Relaxed structures: Ga16P2GeAs11Sb2

A second Ge atom was put on As sites at different distances from the first, in Ge-doped Ga8PAs6Sb. All runs used one cell of 32 atoms, in which the atoms and the lattice relaxed.

Ga16P2GeAs11Sb2 (P1), relaxed in r2SCAN:
32
Lattice="-0.6328 -3.9965 6.9865 0.6325 -3.9963 -6.9864 13.264 1.9985 -0.0299" pbc="T T T"
Ga 7.22 -1.999 -5.269
Sb 1.3 -3.998 -4.594
Ga 3.919 -3.989 -4.347
As 11.031 -3.992 -3.741
Ga 13.43 -4.005 -3.431
Ga 13.439 0.009 -3.425
Ge 7.675 -1.998 -2.883
Ga 10.061 -1.996 -2.64
As 4.368 -4.009 -1.931
Ga 6.835 -3.95 -1.687
Ga 6.838 -0.046 -1.687
As 0.89 -5.996 -1.094
As 0.913 -1.996 -1.089
Ga 3.365 -5.995 -0.884
Ga 3.401 -1.997 -0.89
As 10.725 -5.996 -0.265
As 10.747 -1.996 -0.268
Ga 13.178 -1.995 -0.111
P 7.431 -4.006 0.63
P 7.43 0.01 0.63
Ga 9.802 -3.988 0.837
Ga 9.798 -0.008 0.836
As 4.123 -5.996 1.466
As 4.127 -1.997 1.484
Ga 6.589 -1.998 1.674
Sb 0.689 -3.996 2.39
Ga 3.3 -4.003 2.64
As 10.405 -4 3.247
As 7.034 -1.998 4.134
Ga 9.463 -1.998 4.339
As 3.74 -3.984 5.057
Ga 12.534 -2 6.871

Ga16P2GeAs11Sb2 (P1), relaxed in PBEsol:
32
Lattice="-0.629 -3.9916 6.9661 0.6288 -3.9913 -6.966 13.2342 1.996 -0.0254" pbc="T T T"
Ga 7.205 -1.996 -5.256
Sb 1.302 -3.992 -4.579
Ga 3.915 -3.984 -4.333
As 11.001 -3.986 -3.726
Ga 13.399 -4.001 -3.424
Ga 13.408 0.01 -3.418
Ge 7.647 -1.995 -2.872
Ga 10.033 -1.994 -2.629
As 4.361 -4.006 -1.921
Ga 6.823 -3.945 -1.678
Ga 6.826 -0.046 -1.677
As 0.885 -5.988 -1.089
As 0.912 -1.994 -1.085
Ga 3.351 -5.988 -0.882
Ga 3.392 -1.995 -0.889
As 10.697 -5.989 -0.259
As 10.72 -1.994 -0.262
Ga 13.147 -1.991 -0.106
P 7.414 -4.002 0.633
P 7.413 0.011 0.633
Ga 9.778 -3.982 0.84
Ga 9.774 -0.009 0.838
As 4.119 -5.99 1.458
As 4.12 -1.994 1.478
Ga 6.578 -1.995 1.67
Sb 0.699 -3.991 2.386
Ga 3.304 -3.999 2.635
As 10.379 -3.996 3.243
As 7.01 -1.996 4.126
Ga 9.438 -1.996 4.328
As 3.737 -3.978 5.047
Ga 12.505 -1.999 6.854

Ga8PGeAs5Sb (P1), close pair, relaxed in r2SCAN:
32
Lattice="-0.6435 -4.0031 6.9558 0.6361 -4.0151 -6.9634 13.2875 2.0167 -0.0396" pbc="T T T"
Sb 1.308 -4.03 -4.565
Ga 3.924 -3.979 -4.336
As 11.027 -3.997 -3.745
Ga 13.423 -4.012 -3.433
Ga 13.469 0.019 -3.436
Ge 7.68 -2 -2.877
Ga 10.08 -1.98 -2.666
As 4.359 -4.037 -1.908
Ga 6.824 -3.965 -1.709
Ga 6.837 -0.037 -1.7
As 0.9 -6.023 -1.092
As 0.925 -2.003 -1.086
Ga 3.418 -2.005 -0.874
Ga 3.373 -6.023 -0.84
As 10.742 -6.003 -0.28
As 10.778 -1.988 -0.292
Ga 13.212 -1.992 -0.134
P 7.458 -4.001 0.616
P 7.456 0.011 0.618
Ga 9.823 -3.98 0.803
Ga 9.818 -0.003 0.806
Ge 4.152 -6.012 1.489
As 4.117 -1.998 1.502
Ga 6.572 -6.004 1.641
Ga 6.584 -1.995 1.653
Sb 0.695 -3.993 2.388
Ga 3.308 -4.037 2.628
As 10.418 -3.987 3.214
As 7.029 -1.996 4.112
Ga 9.46 -1.991 4.307
As 3.728 -3.984 5.049
Ga 12.55 -1.994 6.829

Ga8PGeAs5Sb (P1), close pair, relaxed in PBEsol:
32
Lattice="-0.643 -3.9941 6.9427 0.6354 -4.005 -6.9497 13.2592 2.0122 -0.041" pbc="T T T"
Sb 1.313 -4.023 -4.554
Ga 3.924 -3.967 -4.323
As 10.996 -3.984 -3.74
Ga 13.39 -4.004 -3.429
Ga 13.442 0.02 -3.433
Ge 7.654 -1.995 -2.881
Ga 10.053 -1.972 -2.661
As 4.351 -4.031 -1.9
Ga 6.812 -3.953 -1.703
Ga 6.825 -0.038 -1.694
As 0.896 -6.01 -1.089
As 0.925 -1.998 -1.083
Ga 3.41 -2.001 -0.873
Ga 3.359 -6.01 -0.836
As 10.715 -5.988 -0.281
As 10.755 -1.982 -0.295
Ga 13.185 -1.987 -0.132
P 7.441 -3.991 0.613
P 7.438 0.012 0.615
Ga 9.801 -3.967 0.8
Ga 9.795 -0.003 0.802
Ge 4.148 -6 1.48
As 4.107 -1.993 1.498
Ga 6.566 -5.989 1.633
Ga 6.571 -1.99 1.646
Sb 0.704 -3.982 2.386
Ga 3.311 -4.03 2.627
As 10.393 -3.976 3.205
As 7.005 -1.991 4.103
Ga 9.435 -1.985 4.296
As 3.722 -3.973 5.044
Ga 12.519 -1.991 6.818

Ga8PGeAs5Sb (P1), middle pair, relaxed in r2SCAN:
32
Lattice="-0.6268 -3.9927 6.974 0.6325 -3.995 -6.9748 13.3104 1.9875 -0.0197" pbc="T T T"
Sb 1.323 -3.98 -4.582
Ga 3.941 -4.026 -4.343
As 11.076 -3.996 -3.728
Ga 13.48 -4.014 -3.424
Ga 13.441 -0.006 -3.413
Ge 7.699 -2.002 -2.869
Ga 10.09 -2.01 -2.629
As 4.376 -3.993 -1.92
Ga 6.838 -3.969 -1.675
Ga 6.843 -0.036 -1.672
As 0.915 -5.99 -1.096
As 0.924 -1.997 -1.104
Ga 3.401 -5.994 -0.878
Ga 3.406 -2.001 -0.834
As 10.795 -5.997 -0.256
As 10.793 -2.002 -0.259
Ga 13.228 -2.004 -0.108
P 7.476 -4.008 0.635
P 7.477 0.004 0.638
Ga 9.838 -4 0.829
Ga 9.839 -0.006 0.835
As 4.137 -5.997 1.483
Ge 4.156 -1.998 1.487
Ga 6.604 -5.998 1.701
Ga 6.574 -2.002 1.659
Sb 0.712 -4.008 2.39
Ga 3.326 -3.976 2.634
As 10.422 -4.001 3.245
As 7.076 -1.998 4.127
Ga 9.499 -1.997 4.347
As 3.753 -3.998 5.058
Ga 12.601 -2.008 6.862

Ga8PGeAs5Sb (P1), middle pair, relaxed in PBEsol:
32
Lattice="-0.6193 -3.9888 6.9551 0.6264 -3.9909 -6.9557 13.267 1.9832 -0.0107" pbc="T T T"
Sb 1.324 -3.973 -4.568
Ga 3.935 -4.023 -4.324
As 11.034 -3.99 -3.712
Ga 13.438 -4.013 -3.413
Ga 13.393 -0.006 -3.399
Ge 7.655 -2.002 -2.856
Ga 10.051 -2.008 -2.617
As 4.364 -3.991 -1.907
Ga 6.824 -3.966 -1.666
Ga 6.829 -0.036 -1.663
As 0.911 -5.983 -1.093
As 0.923 -1.995 -1.101
Ga 3.387 -5.99 -0.875
Ga 3.394 -2.002 -0.831
As 10.753 -2 -0.253
As 10.757 -5.992 -0.249
Ga 13.185 -2.003 -0.096
P 7.448 -4.007 0.639
P 7.45 0.003 0.643
Ga 9.806 -3.996 0.832
Ga 9.806 -0.007 0.84
As 4.125 -5.994 1.481
Ge 4.143 -1.998 1.484
Ga 6.589 -5.994 1.698
Ga 6.562 -2.002 1.66
Sb 0.723 -4.006 2.385
Ga 3.33 -3.975 2.635
As 10.383 -3.997 3.242
As 7.044 -1.997 4.123
Ga 9.467 -1.994 4.339
As 3.749 -3.997 5.053
Ga 12.566 -2.01 6.854

Ga8PGeAs5Sb (P1), far pair, relaxed in r2SCAN:
32
Lattice="-0.6112 -4.0079 6.9255 0.6127 -4.006 -6.9242 13.3376 2.0009 0.0159" pbc="T T T"
Ga 7.235 -2.007 -5.198
Sb 1.298 -3.994 -4.558
Ga 3.931 -4.003 -4.295
As 11.095 -4.003 -3.665
Ga 13.499 -4.019 -3.368
Ga 13.44 0.007 -3.322
Ge 7.707 -2.007 -2.825
Ga 10.093 -2.013 -2.584
As 4.404 -4.018 -1.891
Ga 6.865 -3.968 -1.659
Ga 6.881 -0.039 -1.656
As 0.906 -6.013 -1.073
Ge 0.978 -2.003 -1.038
Ga 3.397 -6.014 -0.871
Ga 3.416 -2.002 -0.865
As 10.781 -6.004 -0.214
As 10.799 -2.013 -0.219
Ga 13.225 -2 -0.114
P 7.458 -4.017 0.652
P 7.48 0.008 0.655
Ga 9.819 -4.001 0.853
Ga 9.849 -0.009 0.864
As 4.157 -6.015 1.471
As 4.178 -2.002 1.493
Ga 6.634 -2 1.693
Sb 0.71 -4.022 2.367
Ga 3.338 -4.013 2.633
As 10.453 -4.014 3.251
As 7.106 -2.002 4.131
Ga 9.529 -1.997 4.336
As 3.806 -3.998 5.038
Ga 12.602 -2.016 6.804

Ga8PGeAs5Sb (P1), far pair, relaxed in PBEsol:
32
Lattice="-0.6093 -3.9986 6.91 0.6109 -3.9965 -6.9087 13.3149 1.9961 0.0174" pbc="T T T"
Ga 7.224 -2.002 -5.192
Sb 1.301 -3.979 -4.551
Ga 3.927 -3.993 -4.284
As 11.076 -3.991 -3.655
Ga 13.48 -4.01 -3.362
Ga 13.415 0.008 -3.307
Ge 7.684 -2.003 -2.82
Ga 10.07 -2.009 -2.576
As 4.399 -4.012 -1.883
Ga 6.856 -3.96 -1.652
Ga 6.874 -0.037 -1.649
As 0.903 -5.999 -1.068
Ge 0.983 -1.998 -1.032
Ga 3.382 -6 -0.871
Ga 3.415 -1.997 -0.866
As 10.758 -5.99 -0.21
As 10.777 -2.008 -0.217
Ga 13.199 -1.992 -0.112
P 7.443 -4.008 0.653
P 7.467 0.009 0.655
Ga 9.798 -3.99 0.853
Ga 9.829 -0.01 0.865
As 4.154 -6.002 1.463
As 4.173 -1.997 1.487
Ga 6.625 -1.995 1.689
Sb 0.718 -4.018 2.359
Ga 3.339 -4.005 2.629
As 10.432 -4.006 3.245
As 7.09 -1.996 4.123
Ga 9.511 -1.992 4.326
As 3.805 -3.987 5.031
Ga 12.577 -2.014 6.79
